Hf3VO8 (Pmmm)

This crystal was modelled from Hf3TiO8 (Pmmm; itself made from HfO2 by substitution) by replacing Ti by V.

How was it computed?
Structure relaxed by PBEsol in the program VASP. Relaxed separately: the machine-learned potential PET-OMat-S.

Computing times, on virtual CPUs of a shared server
Method | k-points | One run
PBEsol (VASP) | 9×7×5 | not given
rSCAN (GPAW) | 9×7×5 | 10 min on 8 CPUs
PET-OMat-S | n/a | under 1 s on 1 CPU
One run is the wall time to compute the 12-atom cell from scratch, at fixed geometry with those k-points, plus any analysis of its bands, orbitals and charges, which differs between methods.

A machine-learned potential finds that this structure, once disturbed, distorts and gains at least 59 meV per atom. PBEsol often misses the gap of magnetic compounds like this one. The spins were started parallel, and another order may lie lower.

Where are the atoms?
The crystal is orthorhombic, Pmmm (No. 47), with a = 3.504 Å, b = 4.945 Å, c = 7.000 Å. Its sites are O 4u (0, 0.245, 0.259), 2p (1/2, 0.236, 1/2), 2o (1/2, 0.252, 0); V 1c (0, 0, 1/2); Hf 1a (0, 0, 0), 2t (1/2, 1/2, 0.256).

What does the calculation predict?
Property | PBEsol | PET-OMat-S
Formation energy (eV/atom) | −3.207 | n/a
Spin moment per atom (μB) | 0.08 | n/a
Volume per atom (Å³) | 10.11 | 10.49
Bulk modulus (GPa) | n/a | 258

It has no band gap in PBEsol, and the states at the Fermi level are mainly V d.

What is known of its stability?
At 0 K, PET-OMat-S finds it unstable, with imaginary vibration at the zone centre (down to 212i cm⁻¹).